Relaxed structures: CrFe3Ir4

Films of CrFe3Ir4 with (100) faces were cut to different thicknesses. Each has the bulk's composition, and bare surfaces. Indices refer to the conventional cell of the ordered crystal (I4/mmm). On the tetragonal axes of the simpler crystal in which Cr and Fe aren't told apart, (100) is of the type {110}. The in-plane lattice was held at the bulk's, and all atoms relaxed.

The (100) surface of CrFe3Ir4 (I4/mmm), 3.7 Å film, spin-polarized, relaxed in PBEsol (doubtful):
16
Lattice="14.4141 0 0 0 3.7357 0 0 0 14.8678" pbc="T T F"
Fe 0 1.868 6.159
Ir 1.93 0 6.361
Ir 12.485 0 6.361
Ir 5.639 0 6.74
Ir 8.775 0 6.74
Fe 3.663 1.868 6.651
Fe 10.751 1.868 6.651
Cr 7.207 1.868 7.109
Cr 0 0 7.759
Ir 1.568 1.868 8.127
Ir 12.846 1.868 8.127
Fe 3.544 0 8.217
Fe 10.87 0 8.217
Ir 5.278 1.868 8.507
Ir 9.137 1.868 8.507
Fe 7.207 0 8.709

The (100) surface of CrFe3Ir4 (I4/mmm), 5.6 Å film, spin-polarized, relaxed in PBEsol (doubtful):
24
Lattice="14.4141 0 0 0 3.7357 0 0 0 16.7357" pbc="T T F"
Ir 5.393 0 6.536
Ir 9.021 0 6.536
Ir 1.787 0 6.553
Ir 12.627 0 6.553
Fe 0 1.868 6.554
Fe 3.589 1.868 6.553
Cr 7.207 1.868 6.57
Fe 10.825 1.868 6.553
Cr 0 0 8.368
Fe 3.601 0 8.368
Fe 7.207 0 8.368
Fe 10.813 0 8.368
Ir 1.798 1.868 8.368
Ir 5.418 1.868 8.368
Ir 8.996 1.868 8.368
Ir 12.616 1.868 8.368
Ir 1.787 0 10.183
Ir 5.393 0 10.2
Ir 9.021 0 10.2
Ir 12.627 0 10.183
Fe 0 1.868 10.182
Fe 3.589 1.868 10.182
Cr 7.207 1.868 10.166
Fe 10.825 1.868 10.182

The (100) surface of CrFe3Ir4 (I4/mmm), 7.5 Å film, spin-polarized, relaxed in PBEsol (doubtful):
32
Lattice="14.4141 0 0 0 3.7357 0 0 0 18.6035" pbc="T T F"
Ir 1.822 0 6.541
Ir 12.592 0 6.541
Ir 5.425 0 6.56
Ir 8.989 0 6.56
Fe 0 1.868 6.599
Fe 3.617 1.868 6.595
Cr 7.207 1.868 6.606
Fe 10.797 1.868 6.595
Cr 0 0 8.241
Fe 7.207 0 8.334
Fe 3.629 0 8.359
Fe 10.785 0 8.359
Ir 1.794 1.868 8.356
Ir 5.457 1.868 8.387
Ir 8.957 1.868 8.387
Ir 12.62 1.868 8.356
Ir 1.75 0 10.216
Ir 5.413 0 10.248
Ir 9.001 0 10.248
Ir 12.664 0 10.216
Fe 3.578 1.868 10.245
Fe 10.836 1.868 10.245
Fe 0 1.868 10.269
Cr 7.207 1.868 10.362
Cr 0 0 11.997
Fe 3.59 0 12.009
Fe 7.207 0 12.004
Fe 10.824 0 12.009
Ir 1.782 1.868 12.044
Ir 12.632 1.868 12.044
Ir 5.385 1.868 12.062
Ir 9.029 1.868 12.062

The (100) surface of CrFe3Ir4 (I4/mmm), 9.3 Å film, spin-polarized, relaxed in PBEsol (doubtful):
40
Lattice="14.4141 0 0 0 3.7357 0 0 0 20.4713" pbc="T T F"
Ir 1.826 0 6.549
Ir 5.415 0 6.522
Ir 8.999 0 6.522
Ir 12.588 0 6.549
Fe 0 1.868 6.565
Fe 3.595 1.868 6.585
Cr 7.207 1.868 6.591
Fe 10.819 1.868 6.585
Cr 0 0 8.27
Fe 7.207 0 8.33
Fe 3.617 0 8.362
Fe 10.797 0 8.362
Ir 1.786 1.868 8.372
Ir 5.427 1.868 8.358
Ir 8.987 1.868 8.358
Ir 12.628 1.868 8.372
Ir 1.757 0 10.236
Ir 5.413 0 10.236
Ir 9.001 0 10.236
Ir 12.657 0 10.236
Fe 0 1.868 10.236
Fe 3.591 1.868 10.236
Cr 7.207 1.868 10.236
Fe 10.823 1.868 10.236
Fe 3.617 0 12.109
Fe 7.207 0 12.141
Fe 10.797 0 12.109
Ir 1.786 1.868 12.099
Ir 5.427 1.868 12.114
Ir 8.987 1.868 12.114
Ir 12.628 1.868 12.099
Cr 0 0 12.201
Ir 1.826 0 13.923
Ir 5.415 0 13.95
Ir 8.999 0 13.95
Ir 12.588 0 13.923
Fe 0 1.868 13.906
Fe 3.595 1.868 13.887
Cr 7.207 1.868 13.881
Fe 10.819 1.868 13.887
